Trigonal Hf2TiS3Se3 from first principles

The starting structure is that of HfSe2 (P-3m1), with 1/2 of the Se replaced by S and 1/3 of the Hf replaced by Ti in one ordered arrangement.

Method
Structure relaxed by PBE+D3(BJ) in the program GPAW. Also run on that structure: the hybrid PBE0 (VASP). Relaxed separately: the machine-learned potential MACE-MPA-0+D3(BJ).

Computing times, on virtual CPUs of a shared server
Method | k-points | One run
PBE+D3(BJ) (GPAW) | 8×8×2 | 1.8 min on 2 CPUs
rSCAN (GPAW) | 8×8×2 | 6.6 min on 2 CPUs
PBE0 (VASP) | 4×4×1 | not given
MACE-MPA-0+D3(BJ) | n/a | under 1 s on 1 CPU
One run is the wall time to compute the 9-atom cell from scratch, at fixed geometry with those k-points, plus any analysis of its bands, orbitals and charges, which differs between methods.

The formation energy's elemental references include the S8 molecule.

Structure
The crystal is trigonal (P3m1). Its primitive cell in JSON:
{"lattice_angstrom": [[1.799, -3.1159, 0.0], [-3.598, 0.0, 0.0], [0.0, 0.0, -17.5021]], "species": ["S", "S", "S", "Ti", "Se", "Se", "Se", "Hf", "Hf"], "fractional": [[0.3333, 0.6667, 0.5859], [0.6667, 0.3333, 0.0873], [0.3333, 0.6667, 0.2487], [0.0, 0.0, 0.6586], [0.6667, 0.3333, 0.7476], [0.3333, 0.6667, 0.9102], [0.6667, 0.3333, 0.4257], [0.0, 0.0, 0.0051], [0.0, 0.0, 0.3308]]}

Properties
Band gap (eV): PBE+D3(BJ) gives 0.08, PBE0 gives 1.47
Formation energy (eV/atom): PBE+D3(BJ) gives −1.419, MACE-MPA-0+D3(BJ) gives −1.441
Volume per atom (Å³): PBE+D3(BJ) gives 21.80, MACE-MPA-0+D3(BJ) gives 21.77
Bulk modulus (GPa): MACE-MPA-0+D3(BJ) gives 40

mBJ in the program VASP has no result, as it failed a test of convergence. G0W0@PBE in the program VASP has no result, as it needs a gap in the underlying bands, and they have none.

Stability
At 0 K, MACE-MPA-0+D3(BJ) finds no imaginary vibration in a supercell of 36 atoms.